Pb2CdFeO4 (Pmmm)

Pb2CdFeO4 was derived from Sr2CaFeO4 (Pmmm; itself made from SrFeO2 by substitution) by replacing Sr by Pb, then replacing Ca by Cd.

VASP relaxed the cell in PBEsol, with PBE PAW potentials (O, Fe, Cd, Pb_d), a 520 eV cutoff, Gaussian smearing of 0.1 eV. That geometry also served for PBE+U (GPAW; U = 4.0 eV on Fe 3d) and r2SCAN (VASP). A copy was also relaxed with the machine-learned potential MACE-MPA-0.

Computing times, on virtual CPUs of a shared server
Method | k-points | One run
PBEsol (VASP) | 10×9×5 | not given
PBE+U (GPAW) | 10×9×5 | 4.1 min on 8 CPUs
r2SCAN (VASP) | 10×9×5 | not given
MACE-MPA-0 | n/a | under 1 s on 1 CPU
One run is the wall time to compute the 8-atom cell from scratch, at fixed geometry with those k-points, plus any analysis of its bands, orbitals and charges, which differs between methods.

A machine-learned potential finds that this structure, once disturbed, distorts and gains at least 120 meV per atom. The density of states is a broadened average over interpolated bands, and can be 20% or more from the value at the Fermi level itself. PBEsol often misses the gap of magnetic compounds like this one. The spins were started parallel, and another order may lie lower.

The crystal is orthorhombic (Pmmm). Its primitive cell in POSCAR format:
Pb2CdFeO4
1.0
3.4671 0 0
0 4.111 0
0 0 8.3616
O Cd Fe Pb
4 1 1 2
Direct
0 0.5 0
0 0 0.2806
0 0.5 0.5
0 0 0.7194
0 0 0
0 0 0.5
0.5 0.5 0.2709
0.5 0.5 0.7291

Property | Method and value
Formation energy (eV/atom) | PBEsol gives −0.919
Spin moment per atom (μB) | PBEsol gives 0.39, PBE+U gives 0.49, r2SCAN gives 0.45
Volume per atom (Å³) | PBEsol gives 14.90, MACE-MPA-0 gives 16.05
Density of states at E_F (states/eV per atom) | PBEsol gives 0.29, PBE+U gives 0.09, r2SCAN gives 0.17

It has no band gap in PBEsol, and the states at the Fermi level are mainly Fe d.

At 0 K, MACE-MPA-0 finds it unstable, with imaginary vibration at the zone centre (down to 137i cm⁻¹).